Relaxed structures: RuPt6Pd

In RuPt6Pd, one Pd atom in 4 was replaced by Co or Cu. All runs used one cell of 32 atoms, in which the atoms and the lattice relaxed.

RuPt6Pd (P4/mmm), relaxed in HISS:
{"group": "P4/mmm", "cell": {"a": 3.872, "c": 7.863}, "sites": [["Pd", "1b", 0, 0, 0.5], ["Pt", "1c", 0.5, 0.5, 0], ["Pt", "1d", 0.5, 0.5, 0.5], ["Pt", "4i", 0, 0.5, 0.2434], ["Ru", "1a", 0, 0, 0]]}

RuPt6Pd (P4/mmm), relaxed in HSE06:
{"group": "P4/mmm", "cell": {"a": 3.889, "c": 7.851}, "sites": [["Pd", "1b", 0, 0, 0.5], ["Pt", "1c", 0.5, 0.5, 0], ["Pt", "1d", 0.5, 0.5, 0.5], ["Pt", "4i", 0, 0.5, 0.2432], ["Ru", "1a", 0, 0, 0]]}

Co substituting for Pd in RuPt6Pd (P4/mmm), 1 in 4, spin-polarized, relaxed in r2SCAN (doubtful: the cells may be in different spin or electronic states, so their differences needn't come from the stated change):
{"group": "I4/mmm", "cell": {"a": 7.833, "c": 15.592}, "sites": [["Co", "2a", 0, 0, 0], ["Pd", "2b", 0, 0, 0.5], ["Pd", "4c", 0, 0.5, 0], ["Pt", "8f", 0.25, 0.25, 0.25], ["Pt", "8h", 0.2464, 0.2464, 0], ["Pt", "16n", 0, 0.2468, 0.126], ["Pt", "16n", 0, 0.2508, 0.3732], ["Ru", "4d", 0, 0.5, 0.25], ["Ru", "4e", 0, 0, 0.2511]]}

Co substituting for Pd in RuPt6Pd (P4/mmm), 1 in 4, spin-polarized, relaxed in PBEsol:
{"group": "I4/mmm", "cell": {"a": 7.775, "c": 15.497}, "sites": [["Co", "2a", 0, 0, 0], ["Pd", "2b", 0, 0, 0.5], ["Pd", "4c", 0, 0.5, 0], ["Pt", "8f", 0.25, 0.25, 0.25], ["Pt", "8h", 0.2454, 0.2454, 0], ["Pt", "16n", 0, 0.2469, 0.1263], ["Pt", "16n", 0, 0.2506, 0.3732], ["Ru", "4d", 0, 0.5, 0.25], ["Ru", "4e", 0, 0, 0.2511]]}

Co substituting for Pd in RuPt6Pd (P4/mmm), 1 in 4, spin-polarized, relaxed in HISS (doubtful):
{"group": "I4/mmm", "cell": {"a": 7.897, "c": 15.459}, "sites": [["Co", "2a", 0, 0, 0], ["Pd", "2b", 0, 0, 0.5], ["Pd", "4c", 0, 0.5, 0], ["Pt", "8f", 0.25, 0.25, 0.25], ["Pt", "8h", 0.2486, 0.2486, 0], ["Pt", "16n", 0, 0.2471, 0.1252], ["Pt", "16n", 0, 0.2507, 0.3734], ["Ru", "4d", 0, 0.5, 0.25], ["Ru", "4e", 0, 0, 0.2505]]}

Co substituting for Pd in RuPt6Pd (P4/mmm), 1 in 4, spin-polarized, relaxed in HSE06 (doubtful):
{"group": "I4/mmm", "cell": {"a": 7.892, "c": 15.444}, "sites": [["Co", "2a", 0, 0, 0], ["Pd", "2b", 0, 0, 0.5], ["Pd", "4c", 0, 0.5, 0], ["Pt", "8f", 0.25, 0.25, 0.25], ["Pt", "8h", 0.2485, 0.2485, 0], ["Pt", "16n", 0, 0.2461, 0.1252], ["Pt", "16n", 0, 0.2519, 0.3733], ["Ru", "4d", 0, 0.5, 0.25], ["Ru", "4e", 0, 0, 0.2513]]}

Cu substituting for Pd in RuPt6Pd (P4/mmm), 1 in 4, relaxed in r2SCAN:
{"group": "I4/mmm", "cell": {"a": 7.827, "c": 15.572}, "sites": [["Cu", "2a", 0, 0, 0], ["Pd", "2b", 0, 0, 0.5], ["Pd", "4c", 0, 0.5, 0], ["Pt", "8f", 0.25, 0.25, 0.25], ["Pt", "8h", 0.2465, 0.2465, 0], ["Pt", "16n", 0, 0.2471, 0.1268], ["Pt", "16n", 0, 0.251, 0.3728], ["Ru", "4d", 0, 0.5, 0.25], ["Ru", "4e", 0, 0, 0.2509]]}

Cu substituting for Pd in RuPt6Pd (P4/mmm), 1 in 4, relaxed in PBEsol:
{"group": "I4/mmm", "cell": {"a": 7.78, "c": 15.492}, "sites": [["Cu", "2a", 0, 0, 0], ["Pd", "2b", 0, 0, 0.5], ["Pd", "4c", 0, 0.5, 0], ["Pt", "8f", 0.25, 0.25, 0.25], ["Pt", "8h", 0.2469, 0.2469, 0], ["Pt", "16n", 0, 0.2473, 0.1267], ["Pt", "16n", 0, 0.2509, 0.3729], ["Ru", "4d", 0, 0.5, 0.25], ["Ru", "4e", 0, 0, 0.2507]]}

Cu substituting for Pd in RuPt6Pd (P4/mmm), 1 in 4, relaxed in HISS:
{"group": "I4/mmm", "cell": {"a": 7.767, "c": 15.534}, "sites": [["Cu", "2a", 0, 0, 0], ["Pd", "2b", 0, 0, 0.5], ["Pd", "4c", 0, 0.5, 0], ["Pt", "8f", 0.25, 0.25, 0.25], ["Pt", "8h", 0.246, 0.246, 0], ["Pt", "16n", 0, 0.2468, 0.127], ["Pt", "16n", 0, 0.251, 0.3732], ["Ru", "4d", 0, 0.5, 0.25], ["Ru", "4e", 0, 0, 0.2514]]}

Cu substituting for Pd in RuPt6Pd (P4/mmm), 1 in 4, relaxed in HSE06:
{"group": "I4/mmm", "cell": {"a": 7.796, "c": 15.541}, "sites": [["Cu", "2a", 0, 0, 0], ["Pd", "2b", 0, 0, 0.5], ["Pd", "4c", 0, 0.5, 0], ["Pt", "8f", 0.25, 0.25, 0.25], ["Pt", "8h", 0.2461, 0.2461, 0], ["Pt", "16n", 0, 0.2469, 0.1272], ["Pt", "16n", 0, 0.2509, 0.3729], ["Ru", "4d", 0, 0.5, 0.25], ["Ru", "4e", 0, 0, 0.2513]]}
